Relaxed structures: CsLuS2

Films of CsLuS2 with (11-20) faces were cut to different thicknesses. Each has the bulk's composition, and bare surfaces. The in-plane lattice was held at the bulk's, and all atoms relaxed.

CsLuS2 (R-3m), relaxed in r2SCAN (VASP):
{"group": "R-3m", "cell": {"a": 4.004, "c": 24.121}, "sites": [["Cs", "3a", 0, 0, 0], ["Lu", "3b", 0, 0, 0.5], ["S", "6c", 0, 0, 0.2263]]}

The (11-20) surface of CsLuS2 (R-3m), 4.0 Å film, relaxed in r2SCAN (VASP):
8
Lattice="8.3661 0.0086 0 -1.9235 6.6637 0 0 0 14.978" pbc="T T F"
Cs -0.962 3.332 6.052
S 2.22 1.319 6.383
S 4.223 5.353 6.383
Lu 4.183 0.004 7.393
Lu 3.221 3.336 7.585
S 5.184 2.022 8.595
S 1.258 4.651 8.595
Cs 0 0 8.926

The (11-20) surface of CsLuS2 (R-3m), 4.0 Å film, relaxed in PBEsol (GPAW):
8
Lattice="8.2353 0.0009 0 -1.8995 6.5805 0 0 0 14.978" pbc="T T F"
Cs -0.95 3.29 6.096
S 2.156 1.306 6.397
S 4.179 5.275 6.397
Lu 4.118 0 7.377
Lu 3.168 3.291 7.601
S 5.129 1.985 8.581
S 1.207 4.597 8.581
Cs 0 0 8.882

The (11-20) surface of CsLuS2 (R-3m), 5.9 Å film, relaxed in r2SCAN (VASP):
12
Lattice="8.3661 0.0086 0 -1.9235 6.6637 0 0 0 16.9561" pbc="T T F"
Cs -0.962 3.332 5.927
S 2.311 1.673 6.437
S 4.131 5 6.437
Lu 4.183 0.004 6.811
Cs 0 0 8.478
S 5.358 1.634 8.478
Lu 3.221 3.336 8.478
S 1.085 5.038 8.478
Lu 4.183 0.004 10.145
S 2.311 1.673 10.519
S 4.131 5 10.519
Cs -0.962 3.332 11.029

The (11-20) surface of CsLuS2 (R-3m), 5.9 Å film, relaxed in PBEsol (GPAW):
12
Lattice="8.2353 0.0009 0 -1.8995 6.5805 0 0 0 16.9561" pbc="T T F"
Cs -0.95 3.29 5.987
S 2.256 1.658 6.465
S 4.08 4.923 6.465
Lu 4.118 0 6.828
Cs 0 0 8.478
S 5.293 1.612 8.478
Lu 3.168 3.291 8.478
S 1.043 4.97 8.478
Lu 4.118 0 10.128
S 2.256 1.658 10.492
S 4.08 4.923 10.492
Cs -0.95 3.29 10.969

The (11-20) surface of CsLuS2 (R-3m), 7.9 Å film, relaxed in r2SCAN (VASP):
16
Lattice="8.3661 0.0086 0 -1.9235 6.6637 0 0 0 18.9341" pbc="T T F"
Cs -0.962 3.332 5.92
S 2.329 1.637 6.342
S 4.113 5.035 6.342
Lu 4.183 0.004 7.004
Lu 3.221 3.336 8.157
Cs 0 0 8.256
S 5.297 1.637 8.578
S 1.146 5.035 8.578
S 2.107 1.703 10.356
S 4.335 4.969 10.356
Cs -0.962 3.332 10.678
Lu 4.183 0.004 10.778
Lu 3.221 3.336 11.931
S 5.075 1.703 12.592
S 1.368 4.969 12.592
Cs 0 0 13.014

The (11-20) surface of CsLuS2 (R-3m), 7.9 Å film, relaxed in PBEsol (GPAW):
16
Lattice="8.2353 0.0009 0 -1.8995 6.5805 0 0 0 18.9341" pbc="T T F"
Cs -0.95 3.29 6.009
S 2.273 1.621 6.388
S 4.063 4.961 6.388
Lu 4.118 0 7.03
Lu 3.168 3.291 8.195
Cs 0 0 8.268
S 5.231 1.606 8.603
S 1.105 4.976 8.603
S 2.055 1.685 10.331
S 4.281 4.896 10.331
Lu 4.118 0 10.739
Cs -0.95 3.29 10.667
Lu 3.168 3.291 11.904
S 5.012 1.67 12.546
S 1.324 4.911 12.546
Cs 0 0 12.925
